Relaxed structures: RuSi

In RuSi, one Ru atom in 16 was replaced by W or Pt. All runs used one cell of 32 atoms, in which the atoms and the lattice relaxed.

W substituting for Ru in RuSi (P213), 1 in 16, spin-polarized, relaxed in r2SCAN (VASP):
{"group": "R3", "cell": {"a": 13.332, "c": 8.188}, "sites": [["Ru", "9b", 0.0002, 0.4988, 0.8797], ["Ru", "9b", 0.0431, 0.2064, 0.7074], ["Ru", "9b", 0.0434, 0.7054, 0.7045], ["Ru", "9b", 0.1267, 0.0029, 0.3735], ["Ru", "9b", 0.1638, 0.4577, 0.7068], ["Si", "3a", 0, 0, 0.5865], ["Si", "9b", 0.0235, 0.3878, 0.1386], ["Si", "9b", 0.024, 0.8872, 0.141], ["Si", "9b", 0.0284, 0.8086, 0.4715], ["Si", "9b", 0.1665, 0.3334, 0.9204], ["Si", "9b", 0.1877, 0.7232, 0.4672], ["W", "3a", 0, 0, 0.8819]]}

W substituting for Ru in RuSi (P213), 1 in 16, spin-polarized, relaxed in PBEsol (VASP):
{"group": "R3", "cell": {"a": 13.28, "c": 8.159}, "sites": [["Ru", "9b", 0.0001, 0.4985, 0.3817], ["Ru", "9b", 0.0438, 0.2054, 0.2071], ["Ru", "9b", 0.0442, 0.7046, 0.2037], ["Ru", "9b", 0.1275, 0.0041, 0.873], ["Ru", "9b", 0.1627, 0.4575, 0.2056], ["Si", "3a", 0, 0, 0.0867], ["Si", "9b", 0.0229, 0.3874, 0.6384], ["Si", "9b", 0.0235, 0.8865, 0.6412], ["Si", "9b", 0.0285, 0.809, 0.9713], ["Si", "9b", 0.1666, 0.3335, 0.4212], ["Si", "9b", 0.1868, 0.7228, 0.9667], ["W", "3a", 0, 0, 0.3835]]}

Pt substituting for Ru in RuSi (P213), 1 in 16, spin-polarized, relaxed in r2SCAN (VASP):
{"group": "R3", "cell": {"a": 13.325, "c": 8.192}, "sites": [["Pt", "3a", 0, 0, 0.8813], ["Ru", "9b", 0.0424, 0.206, 0.7021], ["Ru", "9b", 0.0435, 0.7074, 0.708], ["Ru", "9b", 0.1268, 0.0033, 0.3729], ["Ru", "9b", 0.1633, 0.4581, 0.7088], ["Ru", "9b", 0.1663, 0.8326, 0.2121], ["Si", "3a", 0, 0, 0.5842], ["Si", "9b", 0.0011, 0.4985, 0.5864], ["Si", "9b", 0.0238, 0.885, 0.1426], ["Si", "9b", 0.0241, 0.3857, 0.1369], ["Si", "9b", 0.0295, 0.8088, 0.4717], ["Si", "9b", 0.1907, 0.725, 0.4701]]}

Pt substituting for Ru in RuSi (P213), 1 in 16, spin-polarized, relaxed in PBEsol (VASP):
{"group": "R3", "cell": {"a": 13.269, "c": 8.16}, "sites": [["Pt", "3a", 0, 0, 0.3864], ["Ru", "9b", 0.0433, 0.2047, 0.2012], ["Ru", "9b", 0.0442, 0.7065, 0.2068], ["Ru", "9b", 0.1275, 0.0045, 0.8721], ["Ru", "9b", 0.1616, 0.457, 0.208], ["Ru", "9b", 0.1665, 0.8327, 0.7141], ["Si", "3a", 0, 0, 0.0859], ["Si", "9b", 0.0013, 0.4989, 0.0871], ["Si", "9b", 0.0232, 0.3855, 0.6368], ["Si", "9b", 0.0233, 0.8847, 0.6421], ["Si", "9b", 0.0296, 0.8093, 0.9712], ["Si", "9b", 0.1901, 0.7239, 0.9697]]}
